Au2WS4 (Ima2)

Au2WS4 was derived from Au2WS4 (P-42m; itself made from Cu2WS4 by substitution) by rearranging the W and Au atoms into a pattern of space group Ima2.

How was it computed?
rev-vdW-DF2: plane-wave DFT (VASP), gave the structure

Computing times, on virtual CPUs of a shared server
Method | k-points | One run
rev-vdW-DF2 (VASP) | 5×5×5 | 2.3 min on 6 CPUs
One run is the wall time to compute the 14-atom cell from scratch, at fixed geometry with those k-points, plus any analysis of its bands, orbitals and charges, which differs between methods.

An atom moved by 1.4 Å as the cell relaxed, so its bonds may not be those that it was built with. A machine-learned potential finds that this structure, once disturbed, distorts and gains at least 63 meV per atom. The density of states is a broadened average over interpolated bands, and can be 20% or more from the value at the Fermi level itself. The formation energy's elemental references include the S8 molecule.

What does the calculation predict?
Method | Formation energy (eV/atom) | Volume per atom (Å³) | Density of states within 0.4 eV of E_F (states/eV per atom)
rev-vdW-DF2 | −0.055 | 22.60 | 0.47

It has no band gap in rev-vdW-DF2, and the states at the Fermi level are mainly W d, S p and Au d.

What is known of its stability?
In rev-vdW-DF2 another ordering, of space group P-42m, lies 202 meV/atom lower.

Where are the atoms?
The crystal is orthorhombic (Ima2). Its primitive cell in POSCAR format:
Au2WS4
1.0
3.8979 5.1068 3.9732
3.8979 5.1068 -3.9732
-3.8979 5.1068 -3.9732
S Au W
8 4 2
Direct
0.9081 0.7152 0.6817
0.4081 0.7736 0.1233
0.4002 0.707 0.6932
0.8896 0.6995 0.1901
0.3896 0.3005 0.0891
0.9002 0.293 0.6072
0.3969 0.2264 0.6817
0.8969 0.2848 0.1233
0.8658 0.9978 0.8681
0.3658 0.0022 0.3636
0.2665 0.5 0.2665
0.7665 0 0.2665
0.7728 0.5 0.7728
0.2728 0 0.7728